Monoclinic Os2SiGe from first principles

Os2SiGe was built from RuGe (P213) by replacing Ru by Os, then replacing 50% of the Ge by Si in an ordered pattern.

VASP relaxed the cell in HSE06, with PBE PAW potentials (Si, Ge_d, Os), a 500 eV cutoff, Gaussian smearing of 0.02 eV, 25% exact exchange screened at 0.2 1/Å, and energies, forces and stresses corrected to twice the k-points along each axis by r2SCAN's change. That geometry also served for G0W0@PBEsol (VASP). A copy was also relaxed with r2SCAN (VASP).

Computing times, on virtual CPUs of a shared Intel Xeon server
Method | k-points | One run
HSE06 (VASP) | 3×3×3 | 5.3 min on 8 CPUs
r2SCAN (VASP) | 5×5×5 | 3 min on 1 CPU
TPSS (VASP) | 5×5×5 | 3.1 min on 1 CPU
HSEsol (VASP) | 3×3×3 | 4.1 min on 6 CPUs
G0W0@PBEsol (VASP) | 4×4×4 | 38 min on 16 CPUs
evGW0@PBEsol (VASP) | 3×3×3 | 21 min on 16 CPUs
G0W0+BSE (VASP) | 6×6×6 | 27 min on 16 CPUs
One run is the wall time to compute the 8-atom cell from scratch, at fixed geometry with those k-points, plus any analysis of its bands, orbitals and charges, which differs between methods. Semilocal runs correct the energies, forces and stresses of HSE06 (VASP) for a coarse k-mesh, and a single run's time leaves them out. The time of a method with +BSE in its name includes its semilocal bands and screening, but not the run whose gap it borrows.

The G0W0@PBEsol k-mesh misses a band edge, which was reached by a step of 0.08 eV along the r2SCAN bands. Spin-orbit coupling is left out of the properties listed below, though the crystal holds Os. Optical values are for the mean permittivity over polarisations, from direct transitions, broadened by 0.1 eV or more, and lack excitons, local fields and phonons. They have a k-mesh of their own (10×10×10), which can leave them a few per cent off. For G0W0@PBEsol they come from the transitions of r2SCAN, all moved by the difference between the direct gaps, which can jump by a few tenths of an eV where that gap changes its k-point or its bands. For HSE06 they come from its own bands, often on a coarser mesh. The onset of absorption is not the band gap. In tests on known crystals, it was typically 23% too low in PBEsol and 8% too low in r2SCAN, but 9% too high with the hybrid HSE06. The HSE06 k-mesh is coarse, which can put its gap about 0.05 eV off.

The crystal is monoclinic, P21 (No. 4), with a = 4.808 Å, b = 4.820 Å, c = 4.831 Å, β = 91.1°. Its sites are Ge 2a (0.335, 0.338, 0.414); Si 2a (0.836, 0.166, 0.081); Os 2a (0.625, 0.619, 0.123), 2a (0.121, 0.877, 0.367).

At 0 K, PBEsol in the program VASP finds no imaginary vibration at the zone centre. Its HSE06 energy of mixing from OsGe and OsSi in the P213 structure is +13 meV/atom.

Band gap (eV): HSE06 gives 1.01, G0W0@PBEsol gives 0.69, r2SCAN gives 0.45
Formation energy (eV/atom): HSE06 gives −0.274, r2SCAN gives −0.129
Volume per atom (Å³): HSE06 gives 13.99, r2SCAN gives 14.16
Onset of strong absorption (10 per μm), in eV: HSE06 gives 1.88, G0W0@PBEsol gives 1.30, r2SCAN gives 1.15

In HSE06 the gap is indirect. The self-consistent evGW0@PBEsol in the program VASP gives a band gap of 0.74 eV. TM in the program VASP has no result, as its relaxation didn't settle in 14 steps.